Computed properties of Rb6Li2Ag4BiSb3 (Cm)

Rb6Li2Ag4BiSb3 was built from Rb3NaAg2Bi2 (Pm) by replacing Na by Li, then replacing 75% of the Bi by Sb in an ordered pattern.

How was it computed?
VASP relaxed the cell in HSE06, with PBE PAW potentials (Li_sv, Rb_sv, Ag, Sb_GW, Bi_d), a 520 eV cutoff, Gaussian smearing of 0.02 eV, 25% exact exchange screened at 0.2 1/Å, and energies, forces and stresses corrected to twice the k-points along each axis by r2SCAN's change. A copy was also relaxed with r2SCAN (VASP).

Computing times, on virtual CPUs of a shared Intel Xeon server
Method | k-points | One run
HSE06 (VASP) | 2×2×2 | 10 min on 16 CPUs
r2SCAN (VASP) | 4×3×3 | 7.3 min on 8 CPUs
One run is the wall time to compute the 16-atom cell from scratch, at fixed geometry with those k-points, plus any analysis of its bands, orbitals and charges, which differs between methods. Semilocal runs correct the energies, forces and stresses of HSE06 (VASP) for a coarse k-mesh, and a single run's time leaves them out.

A machine-learned potential finds that this structure, once disturbed, distorts and gains at least 21 meV per atom. Spin-orbit coupling is left out of the properties listed below, though the crystal holds Bi and Sb. The HSE06 k-mesh is coarse, which can put its gap about 0.05 eV off.

Where are the atoms?
The crystal is monoclinic (Cm). Its primitive cell in POSCAR format:
Rb6Li2Ag4BiSb3
1.0
5.8143 0 -6.9734
1.0336 6.095 6.9395
1.0336 -6.095 6.9395
Li Rb Ag Sb Bi
2 6 4 3 1
Direct
0.3798 0.2611 0.7611
0.3624 0.7531 0.2531
0.0179 0.0031 0.9952
0.0179 0.4952 0.5031
0.3485 0.8482 0.8526
0.3485 0.3526 0.3482
0.6303 0.1032 0.6032
0.6283 0.6028 0.1028
0.7984 0.3059 0.058
0.7925 0.8037 0.5549
0.7984 0.558 0.8059
0.7925 0.0549 0.3037
0.5316 0.1667 0.1642
0.5316 0.6642 0.6667
0.0752 0.4674 0.9674
0.0803 0.9646 0.4646

What does the calculation predict?
Method | Band gap (eV) | Formation energy (eV/atom) | Volume per atom (Å³) | Harmonic-mean electron mass (m_e)
HSE06 | 1.29 | −0.373 | 36.23 | n/a
r2SCAN | 1.05 | −0.408 | 35.44 | 0.372

In HSE06 the gap is indirect; the valence edge is mainly Sb p and Bi p.

What is known of its stability?
At 0 K, the machine-learned potential MACE-MPA-0 finds it unstable against strain.